Computed properties of CoAg2Sb (P3m1)

This crystal was built from CoAg2In (P3m1; itself made from Ag by substitution) by replacing In by Sb.

PBE: plane-wave DFT (VASP), gave the structure
PET-OMat-S: machine-learned potential, relaxed for itself
SCAN: meta-GGA DFT (VASP), at the PBE geometry

Computing times, on virtual CPUs of a shared server
Method | k-points | One run
PBE (VASP) | 14×14×4 | 2.1 min on 1 CPU
SCAN (VASP) | 14×14×4 | 10 min on 2 CPUs
PET-OMat-S | n/a | under 1 s on 1 CPU
One run is the wall time to compute the 4-atom cell from scratch, at fixed geometry with those k-points, plus any analysis of its bands, orbitals and charges, which differs between methods.

A machine-learned potential finds that this structure, once disturbed, distorts and gains at least 140 meV per atom. The density of states is a broadened average over interpolated bands, and can be 20% or more from the value at the Fermi level itself. The Fermi velocity is from interpolated bands, which at times puts it 10 to 20% too low. Bulk CoAg2Sb was computed with parallel spins. At its relaxed geometry under PBE, the lower of two antiparallel starts ends within 15 meV per magnetic atom, so the true order is left open.

Property | PBE | PET-OMat-S | SCAN
Formation energy (eV/atom) | 0.302 | 0.296 | n/a
Spin moment per atom (μB) | 0.26 | n/a | 0.37
Volume per atom (Å³) | 18.58 | 18.63 | n/a
Density of states at E_F (states/eV per atom) | 0.72 | n/a | 0.56
Mean Fermi velocity (10⁵ m/s) | 3.3 | n/a | 4.5

It has no band gap in PBE, and the states at the Fermi level are mainly Co d.

At 0 K, PET-OMat-S finds it unstable against strain. In PBE it is unstable against its elements.

{"space_group": "P3m1 (No. 156)", "abc_angstrom": [3.132, 3.132, 8.745], "angles": [90, 90, 120], "sites": [["Co", "1a", 0, 0, 0.9945], ["Ag", "1a", 0, 0, 0.487], ["Ag", "1b", 0.3333, 0.6667, 0.2276], ["Sb", "1c", 0.6667, 0.3333, 0.791]]}